Trigonal Sn3Sb2Se6 from first principles

The starting structure is a calculated one from the Alexandria database (agm002315602).

We optimised the atoms and lattice with plane-wave PBEsol in VASP, keeping the symmetry. For comparison we relaxed it with the machine-learned potential PET-MAD-S 1.6 and r2SCAN (VASP).

Computing times, on virtual CPUs of a shared Intel Xeon server
Method | k-points | One run
PBEsol (VASP) | 5×5×4 | 2.1 min on 1 CPU
OFR2 (VASP) | 5×5×4 | 3.3 min on 1 CPU
r2SCAN (VASP) | 5×5×4 | 2.7 min on 2 CPUs
HSE06 (VASP) | 3×3×2 | 6.2 min on 12 CPUs
HSE12s (VASP) | 3×3×2 | 5.9 min on 12 CPUs
PET-MAD-S 1.6 | n/a | under 1 s on 1 CPU
One run is the wall time to compute the 11-atom cell from scratch, at fixed geometry with those k-points, plus any analysis of its bands, orbitals and charges, which differs between methods.

The density of states is a broadened average over interpolated bands, and can be 20% or more from the value at the Fermi level itself.

The crystal is trigonal (P-31m). Its primitive cell in POSCAR format:
Sn3Sb2Se6
1.0
6.9757 0 0
-3.4879 6.0411 0
0 0 7.2856
Se Sn Sb
6 3 2
Direct
0 0.3434 0.7598
0 0.6566 0.2402
0.6566 0.6566 0.7598
0.3434 0.3434 0.2402
0.3434 0 0.7598
0.6566 0 0.2402
0 0 0
0.3333 0.6667 0.5
0.6667 0.3333 0.5
0.3333 0.6667 0
0.6667 0.3333 0

Property | PBEsol | PET-MAD-S 1.6 | r2SCAN
Formation energy (eV/atom) | −0.298 | −0.286 | −0.277
Volume per atom (Å³) | 27.91 | 28.81 | 29.00
Bulk modulus (GPa) | 42 | 41 | n/a
Density of states within 0.4 eV of E_F (states/eV per atom) | 0.18 | n/a | 0.14
Shear modulus (GPa) | 18 | 20 | n/a
Debye temperature from elasticity (K) | 196 | 205 | n/a
Highest phonon at Γ (cm⁻¹) | 175 | 179 | n/a

It has no band gap in PBEsol.

At 0 K, PBEsol finds no imaginary vibration at the zone centre, though PET-MAD-S 1.6 finds it unstable, with imaginary vibration at the zone centre (down to 61i cm⁻¹).